Relaxed structures: Te3O4

Hydrostatic pressure was applied to Te3O4. The atoms and the lattice relaxed at each pressure.

Te3O4 (Pmmm), at 2 GPa, relaxed in PBE+D3(BJ) (VASP):
{"group": "Pmmm", "cell": {"a": 5.443, "b": 6.285, "c": 8.447}, "sites": [["O", "8A", 0.2615, 0.2131, 0.3161], ["Te", "2n", 0, 0.2234, 0.5], ["Te", "2r", 0, 0.5, 0.1472], ["Te", "2s", 0.5, 0, 0.2344]]}

Te3O4 (Pmmm), at 4 GPa, relaxed in PBE+D3(BJ) (VASP):
{"group": "Pmmm", "cell": {"a": 5.402, "b": 6.176, "c": 8.365}, "sites": [["O", "8A", 0.262, 0.216, 0.3145], ["Te", "2n", 0, 0.226, 0.5], ["Te", "2r", 0, 0.5, 0.1478], ["Te", "2s", 0.5, 0, 0.2306]]}

Te3O4 (Pmmm), at 6 GPa, relaxed in PBE+D3(BJ) (VASP):
{"group": "Pmmm", "cell": {"a": 5.366, "b": 6.09, "c": 8.299}, "sites": [["O", "8A", 0.2625, 0.2183, 0.3134], ["Te", "2n", 0, 0.228, 0.5], ["Te", "2r", 0, 0.5, 0.1483], ["Te", "2s", 0.5, 0, 0.2273]]}

Te3O4 (Pmmm), at 8 GPa, relaxed in PBE+D3(BJ) (VASP):
{"group": "Pmmm", "cell": {"a": 5.333, "b": 6.015, "c": 8.243}, "sites": [["O", "8A", 0.263, 0.2203, 0.3125], ["Te", "2n", 0, 0.2296, 0.5], ["Te", "2r", 0, 0.5, 0.1487], ["Te", "2s", 0.5, 0, 0.2246]]}
